Tetragonal Ca5Ga4Sn from first principles

Ca5Ga4Sn was built from Ca5In4Sn (P4/mmm) by replacing In by Ga.

The geometry is from r2SCAN (our DFT code, 500 eV cutoff) under symmetry constraints. Values from the hybrid HSE06 (our DFT code), PBEsol (our DFT code) and the machine-learned potential MACE-MPA-0 follow a separate relaxation.

Computing times, on virtual CPUs of a shared Intel Xeon server
Method | k-points | One run
r2SCAN (our DFT code) | 9×9×2 | 1.7 min on 1 CPU
PBEsol (our DFT code) | 9×9×2 | 69 s on 1 CPU
r2SCAN+SOC (our DFT code) | 9×9×2 | 94 s on 2 CPUs
r2SCAN-L (VASP) | 9×9×2 | not given
HSE06 (our DFT code) | 9×9×2 | 40 s on 8 CPUs
MACE-MPA-0 | n/a | under 1 s on 1 CPU
One run is the wall time to compute the 10-atom cell from scratch, at fixed geometry with those k-points, plus any analysis of its bands, orbitals and charges, which differs between methods.

A machine-learned potential finds that this structure, once disturbed, distorts and gains at least 20 meV per atom. HSE06 tends to make a metal's bands too wide and its moments too large, so a GGA is often nearer to measurement. The density of states is a broadened average over interpolated bands, and can be 20% or more from the value at the Fermi level itself.

data_Ca5Ga4Sn
_symmetry_space_group_name_H-M 'P4/mmm'
_symmetry_Int_Tables_number 123
_cell_length_a 3.664
_cell_length_b 3.664
_cell_length_c 18.666
_cell_angle_alpha 90
_cell_angle_beta 90
_cell_angle_gamma 90
loop_
_atom_site_label
_atom_site_fract_x
_atom_site_fract_y
_atom_site_fract_z
Ca1 0 0 0
Ca2 0 0 0.1944
Ca3 0 0 0.3878
Ga1 0.5 0.5 0.1022
Ga2 0.5 0.5 0.2852
Sn1 0.5 0.5 0.5

At 0 K, MACE-MPA-0 finds it unstable, with imaginary vibration in a supercell of 40 atoms (down to 30i cm⁻¹).

Method | Formation energy (eV/atom) | Volume per atom (Å³) | Bulk modulus (GPa) | Density of states at E_F (states/eV per atom)
r2SCAN | −0.511 | 25.06 | n/a | 0.38
HSE06 | −0.441 | 25.61 | n/a | 0.34
PBEsol | −0.494 | 24.26 | n/a | 0.42
MACE-MPA-0 | −0.485 | 25.44 | 35 | n/a

It has no band gap in r2SCAN, and the states at the Fermi level are mainly Ga p. It has none in HSE06 either.